Relaxed structures: CaLaAgSi3

In CaLaAgSi3, one Si atom in 12 (site 1 of 2) was replaced by Al, Zn or Sb. All runs used one cell of 24 atoms, in which the atoms and the lattice relaxed.

CaLaAgSi3 (Fmmm), relaxed in HSE06 (our DFT code):
{"group": "Fmmm", "cell": {"a": 8.327, "b": 8.749, "c": 14.51}, "sites": [["Ag", "8i", 0, 0, 0.3299], ["Ca", "8f", 0.25, 0.25, 0.25], ["La", "8h", 0, 0.2436, 0], ["Si", "8i", 0, 0, 0.161], ["Si", "16n", 0.2463, 0, 0.0811]]}

CaLaAgSi3 (Fmmm), relaxed in HISS (our DFT code):
{"group": "Fmmm", "cell": {"a": 8.312, "b": 8.775, "c": 14.478}, "sites": [["Ag", "8i", 0, 0, 0.33], ["Ca", "8f", 0.25, 0.25, 0.25], ["La", "8h", 0, 0.2437, 0], ["Si", "8i", 0, 0, 0.1608], ["Si", "16n", 0.2458, 0, 0.0809]]}

Al substituting for Si (site 1 of 2) in CaLaAgSi3 (Fmmm), 1 in 12, relaxed in r2SCAN (our DFT code):
24
Lattice="-8.3848 0 0 0 -4.3894 -7.2844 0 -4.3894 7.2844" pbc="T T T"
Si -6.33 -4.389 -6.1
Si -2.055 -4.389 -6.1
Si 0 -4.389 -4.939
Ag -4.192 -4.389 -4.818
Ca -6.306 -6.576 -3.628
Ca -2.079 -6.576 -3.628
Ca -6.306 -2.203 -3.628
Ca -2.079 -2.203 -3.628
Ag 0 -4.389 -2.492
Si -4.192 -4.389 -2.355
Si -6.265 -4.389 -1.202
Si -2.12 -4.389 -1.202
La 0 -6.622 -0.004
La -4.192 -6.536 -0.023
La -4.192 -2.243 -0.023
La 0 -2.156 -0.004
Si -6.271 -4.389 1.155
Si -2.114 -4.389 1.155
Al -4.192 -4.389 2.404
Ag 0 -4.389 2.473
Ag -4.192 -4.389 4.873
Si 0 -4.389 4.93
Si -6.329 -4.389 6.108
Si -2.056 -4.389 6.108

Al substituting for Si (site 1 of 2) in CaLaAgSi3 (Fmmm), 1 in 12, relaxed in PBEsol (our DFT code):
24
Lattice="-8.3281 0 0 0 -4.2928 -7.2504 0 -4.2928 7.2504" pbc="T T T"
Si -6.278 -4.293 -6.07
Si -2.05 -4.293 -6.07
Si 0 -4.293 -4.915
Ag -4.164 -4.293 -4.791
Ca -6.266 -6.432 -3.611
Ca -2.063 -6.432 -3.611
Ca -6.266 -2.154 -3.611
Ca -2.063 -2.154 -3.611
Ag 0 -4.293 -2.483
Si -4.164 -4.293 -2.346
Si -6.229 -4.293 -1.198
Si -2.099 -4.293 -1.198
La 0 -6.474 -0.006
La -4.164 -6.398 -0.023
La -4.164 -2.188 -0.023
La 0 -2.112 -0.006
Si -6.237 -4.293 1.152
Si -2.091 -4.293 1.152
Al -4.164 -4.293 2.393
Ag 0 -4.293 2.464
Ag -4.164 -4.293 4.85
Si 0 -4.293 4.904
Si -6.281 -4.293 6.079
Si -2.047 -4.293 6.079

Al substituting for Si (site 1 of 2) in CaLaAgSi3 (Fmmm), 1 in 12, relaxed in r2SCAN+SOC (our DFT code):
24
Lattice="-8.3824 0 0 0 -4.388 -7.2855 0 -4.388 7.2855" pbc="T T T"
Si -6.328 -4.388 -6.101
Si -2.055 -4.388 -6.101
Si 0 -4.388 -4.94
Ag -4.191 -4.388 -4.819
Ca -6.302 -6.574 -3.629
Ca -2.08 -6.574 -3.629
Ca -6.302 -2.202 -3.629
Ca -2.08 -2.202 -3.629
Ag 0 -4.388 -2.493
Si -4.191 -4.388 -2.355
Si -6.264 -4.388 -1.202
Si -2.118 -4.388 -1.202
La 0 -6.62 -0.004
La -4.191 -6.533 -0.023
La -4.191 -2.243 -0.023
La 0 -2.156 -0.004
Si -6.27 -4.388 1.155
Si -2.113 -4.388 1.155
Al -4.191 -4.388 2.405
Ag 0 -4.388 2.474
Ag -4.191 -4.388 4.874
Si 0 -4.388 4.931
Si -6.327 -4.388 6.11
Si -2.056 -4.388 6.11

Al substituting for Si (site 1 of 2) in CaLaAgSi3 (Fmmm), 1 in 12, relaxed in HSE06 (our DFT code):
24
Lattice="-8.3782 0 0 0 -4.3725 -7.303 0 -4.3725 7.303" pbc="T T T"
Si -6.325 -4.372 -6.122
Si -2.053 -4.372 -6.122
Si 0 -4.372 -4.965
Ag -4.189 -4.372 -4.827
Ca -6.299 -6.551 -3.637
Ca -2.079 -6.551 -3.637
Ca -6.299 -2.194 -3.637
Ca -2.079 -2.194 -3.637
Ag 0 -4.372 -2.504
Si -4.189 -4.372 -2.348
Si -6.261 -4.372 -1.2
Si -2.117 -4.372 -1.2
La 0 -6.602 -0.003
La -4.189 -6.504 -0.025
La -4.189 -2.241 -0.025
La 0 -2.143 -0.003
Si -6.265 -4.372 1.152
Si -2.114 -4.372 1.152
Al -4.189 -4.372 2.401
Ag 0 -4.372 2.484
Ag -4.189 -4.372 4.882
Si 0 -4.372 4.956
Si -6.323 -4.372 6.13
Si -2.055 -4.372 6.13

Al substituting for Si (site 1 of 2) in CaLaAgSi3 (Fmmm), 1 in 12, relaxed in HISS (our DFT code):
24
Lattice="-8.363 0 0 0 -4.3853 -7.2894 0 -4.3853 7.2894" pbc="T T T"
Si -6.319 -4.385 -6.113
Si -2.044 -4.385 -6.113
Si 0 -4.385 -4.959
Ag -4.181 -4.385 -4.82
Ca -6.285 -6.57 -3.63
Ca -2.078 -6.57 -3.63
Ca -6.285 -2.2 -3.63
Ca -2.078 -2.2 -3.63
Ag 0 -4.385 -2.5
Si -4.181 -4.385 -2.34
Si -6.245 -4.385 -1.197
Si -2.118 -4.385 -1.197
La 0 -6.62 -0.002
La -4.181 -6.523 -0.024
La -4.181 -2.248 -0.024
La 0 -2.151 -0.002
Si -6.25 -4.385 1.146
Si -2.113 -4.385 1.146
Al -4.181 -4.385 2.394
Ag 0 -4.385 2.479
Ag -4.181 -4.385 4.877
Si 0 -4.385 4.951
Si -6.317 -4.385 6.121
Si -2.046 -4.385 6.121

Al substituting for Si (site 1 of 2) in CaLaAgSi3 (Fmmm), 1 in 12, relaxed in LDA (CP2K):
24
Lattice="-8.2676 0 0 0 -4.274 -7.1895 0 -4.274 7.1895" pbc="T T T"
Si -6.237 -4.274 -6.016
Si -2.03 -4.274 -6.016
Si 0 -4.274 -4.87
Ag -4.134 -4.274 -4.753
Ca -6.219 -6.407 -3.582
Ca -2.049 -6.407 -3.582
Ca -6.219 -2.141 -3.582
Ca -2.049 -2.141 -3.582
Ag 0 -4.274 -2.46
Si -4.134 -4.274 -2.331
Si -6.179 -4.274 -1.189
Si -2.088 -4.274 -1.189
La -4.134 -6.376 -0.02
La 0 -6.436 -0.005
La -4.134 -2.172 -0.02
La 0 -2.112 -0.005
Si -6.185 -4.274 1.147
Si -2.082 -4.274 1.147
Al -4.134 -4.274 2.376
Ag 0 -4.274 2.44
Ag -4.134 -4.274 4.806
Si 0 -4.274 4.86
Si -6.239 -4.274 6.025
Si -2.028 -4.274 6.025

Zn substituting for Si (site 1 of 2) in CaLaAgSi3 (Fmmm), 1 in 12, relaxed in r2SCAN (our DFT code):
24
Lattice="-8.393 0 0 0 -4.3639 -7.2849 0 -4.3639 7.2849" pbc="T T T"
Si -6.342 -4.364 -6.097
Si -2.051 -4.364 -6.097
Si 0 -4.364 -4.935
Ag -4.197 -4.364 -4.823
Ag 0 -4.364 -2.499
Si -4.197 -4.364 -2.356
Si -6.278 -4.364 -1.197
Si -2.115 -4.364 -1.197
La 0 -6.566 0.006
La -4.197 -6.493 -0.03
La -4.197 -2.235 -0.03
La 0 -2.162 0.006
Si -6.25 -4.364 1.175
Si -2.143 -4.364 1.175
Zn -4.197 -4.364 2.365
Ag 0 -4.364 2.473
Ca -6.29 -6.519 3.648
Ca -2.103 -6.519 3.648
Ca -6.29 -2.209 3.648
Ca -2.103 -2.209 3.648
Ag -4.197 -4.364 4.871
Si 0 -4.364 4.943
Si -6.334 -4.364 6.113
Si -2.059 -4.364 6.113

Zn substituting for Si (site 1 of 2) in CaLaAgSi3 (Fmmm), 1 in 12, relaxed in PBEsol (our DFT code):
24
Lattice="-8.3356 0 0 0 -4.2682 -7.2485 0 -4.2682 7.2485" pbc="T T T"
Si -6.29 -4.268 -6.064
Si -2.046 -4.268 -6.064
Si 0 -4.268 -4.908
Ag -4.168 -4.268 -4.791
Ag 0 -4.268 -2.486
Si -4.168 -4.268 -2.345
Si -6.24 -4.268 -1.191
Si -2.096 -4.268 -1.191
La -4.168 -6.36 -0.028
La 0 -6.421 0.004
La -4.168 -2.176 -0.028
La 0 -2.115 0.004
Si -6.216 -4.268 1.171
Si -2.119 -4.268 1.171
Zn -4.168 -4.268 2.351
Ag 0 -4.268 2.461
Ca -6.254 -6.377 3.629
Ca -2.082 -6.377 3.629
Ca -6.254 -2.159 3.629
Ca -2.082 -2.159 3.629
Ag -4.168 -4.268 4.843
Si 0 -4.268 4.913
Si -6.286 -4.268 6.081
Si -2.049 -4.268 6.081

Zn substituting for Si (site 1 of 2) in CaLaAgSi3 (Fmmm), 1 in 12, relaxed in r2SCAN+SOC (our DFT code):
24
Lattice="-8.3928 0 0 0 -4.3639 -7.2821 0 -4.3639 7.2821" pbc="T T T"
Si -6.342 -4.364 -6.095
Si -2.051 -4.364 -6.095
Si 0 -4.364 -4.933
Ag -4.196 -4.364 -4.822
Ag 0 -4.364 -2.499
Si -4.196 -4.364 -2.356
Si -6.278 -4.364 -1.197
Si -2.115 -4.364 -1.197
La 0 -6.565 0.006
La -4.196 -6.492 -0.03
La -4.196 -2.235 -0.03
La 0 -2.162 0.006
Si -6.25 -4.364 1.175
Si -2.143 -4.364 1.175
Zn -4.196 -4.364 2.365
Ag 0 -4.364 2.472
Ca -6.289 -6.519 3.647
Ca -2.104 -6.519 3.647
Ca -6.289 -2.209 3.647
Ca -2.104 -2.209 3.647
Ag -4.196 -4.364 4.87
Si 0 -4.364 4.941
Si -6.334 -4.364 6.11
Si -2.059 -4.364 6.11

Zn substituting for Si (site 1 of 2) in CaLaAgSi3 (Fmmm), 1 in 12, relaxed in HSE06 (our DFT code):
24
Lattice="-8.3908 0 0 0 -4.346 -7.3168 0 -4.346 7.3168" pbc="T T T"
Si -6.342 -4.346 -6.131
Si -2.048 -4.346 -6.131
Si 0 -4.346 -4.972
Ag -4.195 -4.346 -4.841
Ag 0 -4.346 -2.523
Si -4.195 -4.346 -2.356
Si -6.278 -4.346 -1.201
Si -2.112 -4.346 -1.201
La -4.195 -6.459 -0.033
La 0 -6.542 0.005
La -4.195 -2.233 -0.033
La 0 -2.15 0.005
Si -6.255 -4.346 1.165
Si -2.136 -4.346 1.165
Zn -4.195 -4.346 2.378
Ag 0 -4.346 2.49
Ca -6.289 -6.494 3.667
Ca -2.102 -6.494 3.667
Ca -6.289 -2.198 3.667
Ca -2.102 -2.198 3.667
Ag -4.195 -4.346 4.902
Si 0 -4.346 4.979
Si -6.335 -4.346 6.149
Si -2.056 -4.346 6.149

Zn substituting for Si (site 1 of 2) in CaLaAgSi3 (Fmmm), 1 in 12, relaxed in HISS (our DFT code):
24
Lattice="-8.3765 0 0 0 -4.3597 -7.3006 0 -4.3597 7.3006" pbc="T T T"
Si -6.337 -4.36 -6.12
Si -2.039 -4.36 -6.12
Si 0 -4.36 -4.965
Ag -4.188 -4.36 -4.834
Ag 0 -4.36 -2.518
Si -4.188 -4.36 -2.346
Si -6.263 -4.36 -1.197
Si -2.113 -4.36 -1.197
La 0 -6.561 0.006
La -4.188 -6.478 -0.031
La -4.188 -2.241 -0.031
La 0 -2.158 0.006
Si -6.24 -4.36 1.16
Si -2.137 -4.36 1.16
Zn -4.188 -4.36 2.368
Ag 0 -4.36 2.484
Ca -6.275 -6.512 3.658
Ca -2.101 -6.512 3.658
Ca -6.275 -2.207 3.658
Ca -2.101 -2.207 3.658
Ag -4.188 -4.36 4.894
Si 0 -4.36 4.973
Si -6.328 -4.36 6.139
Si -2.048 -4.36 6.139

Zn substituting for Si (site 1 of 2) in CaLaAgSi3 (Fmmm), 1 in 12, relaxed in LDA (CP2K):
24
Lattice="-8.2762 0 0 0 -4.251 -7.1863 0 -4.251 7.1863" pbc="T T T"
Si -6.249 -4.251 -6.009
Si -2.027 -4.251 -6.009
Si 0 -4.251 -4.862
Ag -4.138 -4.251 -4.752
Ag 0 -4.251 -2.463
Si -4.138 -4.251 -2.328
Si -6.191 -4.251 -1.184
Si -2.085 -4.251 -1.184
La 0 -6.388 0.003
La -4.138 -6.34 -0.023
La -4.138 -2.162 -0.023
La 0 -2.114 0.003
Si -6.169 -4.251 1.164
Si -2.107 -4.251 1.164
Zn -4.138 -4.251 2.334
Ag 0 -4.251 2.438
Ca -6.206 -6.349 3.595
Ca -2.07 -6.349 3.595
Ca -6.206 -2.153 3.595
Ca -2.07 -2.153 3.595
Ag -4.138 -4.251 4.802
Si 0 -4.251 4.868
Si -6.246 -4.251 6.026
Si -2.031 -4.251 6.026

Sb substituting for Si (site 1 of 2) in CaLaAgSi3 (Fmmm), 1 in 12, relaxed in r2SCAN (our DFT code):
24
Lattice="-8.4026 0 0 0 -4.3965 -7.3401 0 -4.3965 7.3401" pbc="T T T"
Si -6.33 -4.396 -6.137
Si -2.073 -4.396 -6.137
Si 0 -4.396 -4.981
Ag -4.201 -4.396 -4.859
Ca -6.338 -6.564 -3.653
Ca -2.065 -6.564 -3.653
Ca -6.338 -2.229 -3.653
Ca -2.065 -2.229 -3.653
Ag 0 -4.396 -2.525
Si -4.201 -4.396 -2.399
Si -6.283 -4.396 -1.247
Si -2.12 -4.396 -1.247
La 0 -6.653 -0.008
La -4.201 -6.535 -0.026
La -4.201 -2.258 -0.026
La 0 -2.14 -0.008
Si -6.431 -4.396 1.09
Si -1.972 -4.396 1.09
Sb -4.201 -4.396 2.425
Ag 0 -4.396 2.545
Si 0 -4.396 4.976
Ag -4.201 -4.396 5.05
Si -6.363 -4.396 6.177
Si -2.04 -4.396 6.177

Sb substituting for Si (site 1 of 2) in CaLaAgSi3 (Fmmm), 1 in 12, relaxed in PBEsol (our DFT code):
24
Lattice="-8.336 0 0 0 -4.3037 -7.3074 0 -4.3037 7.3074" pbc="T T T"
Si -6.271 -4.304 -6.107
Si -2.065 -4.304 -6.107
Si 0 -4.304 -4.956
Ag -4.168 -4.304 -4.832
Ca -6.289 -6.428 -3.635
Ca -2.047 -6.428 -3.635
Ca -6.289 -2.18 -3.635
Ca -2.047 -2.18 -3.635
Ag 0 -4.304 -2.514
Si -4.168 -4.304 -2.393
Si -6.237 -4.304 -1.242
Si -2.099 -4.304 -1.242
La 0 -6.513 -0.009
La -4.168 -6.401 -0.025
La -4.168 -2.206 -0.025
La 0 -2.094 -0.009
Si -6.381 -4.304 1.089
Si -1.955 -4.304 1.089
Sb -4.168 -4.304 2.413
Ag 0 -4.304 2.535
Ag -4.168 -4.304 5.014
Si 0 -4.304 4.951
Si -6.306 -4.304 6.149
Si -2.03 -4.304 6.149

Sb substituting for Si (site 1 of 2) in CaLaAgSi3 (Fmmm), 1 in 12, relaxed in r2SCAN+SOC (our DFT code):
24
Lattice="-8.4 0 0 0 -4.3974 -7.3376 0 -4.3974 7.3376" pbc="T T T"
Si -6.328 -4.397 -6.135
Si -2.072 -4.397 -6.135
Si 0 -4.397 -4.979
Ag -4.2 -4.397 -4.859
Ca -6.333 -6.565 -3.651
Ca -2.067 -6.565 -3.651
Ca -6.333 -2.23 -3.651
Ca -2.067 -2.23 -3.651
Ag 0 -4.397 -2.524
Si -4.2 -4.397 -2.4
Si -6.282 -4.397 -1.247
Si -2.118 -4.397 -1.247
La 0 -6.654 -0.008
La -4.2 -6.535 -0.025
La -4.2 -2.259 -0.025
La 0 -2.14 -0.008
Si -6.43 -4.397 1.091
Si -1.97 -4.397 1.091
Sb -4.2 -4.397 2.425
Ag 0 -4.397 2.545
Ag -4.2 -4.397 5.05
Si 0 -4.397 4.974
Si -6.361 -4.397 6.174
Si -2.039 -4.397 6.174

Sb substituting for Si (site 1 of 2) in CaLaAgSi3 (Fmmm), 1 in 12, relaxed in HSE06 (our DFT code):
24
Lattice="-8.3903 0 0 0 -4.3795 -7.3543 0 -4.3795 7.3543" pbc="T T T"
Si -6.32 -4.38 -6.157
Si -2.07 -4.38 -6.157
Si 0 -4.38 -5.002
Ag -4.195 -4.38 -4.864
Ca -6.327 -6.538 -3.658
Ca -2.063 -6.538 -3.658
Ca -6.327 -2.221 -3.658
Ca -2.063 -2.221 -3.658
Ag 0 -4.38 -2.532
Si -4.195 -4.38 -2.392
Si -6.274 -4.38 -1.242
Si -2.117 -4.38 -1.242
La 0 -6.633 -0.006
La -4.195 -6.505 -0.027
La -4.195 -2.254 -0.027
La 0 -2.126 -0.006
Si -6.421 -4.38 1.091
Si -1.969 -4.38 1.091
Sb -4.195 -4.38 2.413
Ag 0 -4.38 2.557
Ag -4.195 -4.38 5.041
Si 0 -4.38 4.999
Si -6.351 -4.38 6.192
Si -2.039 -4.38 6.192

Sb substituting for Si (site 1 of 2) in CaLaAgSi3 (Fmmm), 1 in 12, relaxed in HISS (our DFT code):
24
Lattice="-8.3742 0 0 0 -4.3937 -7.335 0 -4.3937 7.335" pbc="T T T"
Si -6.313 -4.394 -6.144
Si -2.061 -4.394 -6.144
Si 0 -4.394 -4.993
Ag -4.187 -4.394 -4.854
Ca -6.315 -6.557 -3.648
Ca -2.059 -6.557 -3.648
Ca -6.315 -2.23 -3.648
Ca -2.059 -2.23 -3.648
Ag 0 -4.394 -2.522
Si -4.187 -4.394 -2.38
Si -6.258 -4.394 -1.235
Si -2.116 -4.394 -1.235
La 0 -6.654 -0.006
La -4.187 -6.528 -0.028
La -4.187 -2.26 -0.028
La 0 -2.133 -0.006
Si -6.403 -4.394 1.089
Si -1.972 -4.394 1.089
Sb -4.187 -4.394 2.401
Ag 0 -4.394 2.548
Ag -4.187 -4.394 5.025
Si 0 -4.394 4.99
Si -6.342 -4.394 6.177
Si -2.032 -4.394 6.177

Sb substituting for Si (site 1 of 2) in CaLaAgSi3 (Fmmm), 1 in 12, relaxed in LDA (CP2K):
24
Lattice="-8.2729 0 0 0 -4.2896 -7.2521 0 -4.2896 7.2521" pbc="T T T"
Si -6.227 -4.29 -6.058
Si -2.046 -4.29 -6.058
Si 0 -4.29 -4.915
Ag -4.136 -4.29 -4.797
Ca -6.242 -6.409 -3.608
Ca -2.031 -6.409 -3.608
Ca -6.242 -2.17 -3.608
Ca -2.031 -2.17 -3.608
Ag 0 -4.29 -2.493
Si -4.136 -4.29 -2.378
Si -6.185 -4.29 -1.237
Si -2.088 -4.29 -1.237
La 0 -6.486 -0.009
La -4.136 -6.387 -0.023
La -4.136 -2.192 -0.023
La 0 -2.094 -0.009
Si -6.329 -4.29 1.079
Si -1.944 -4.29 1.079
Sb -4.136 -4.29 2.399
Ag 0 -4.29 2.513
Si 0 -4.29 4.909
Ag -4.136 -4.29 4.983
Si -6.264 -4.29 6.102
Si -2.009 -4.29 6.102
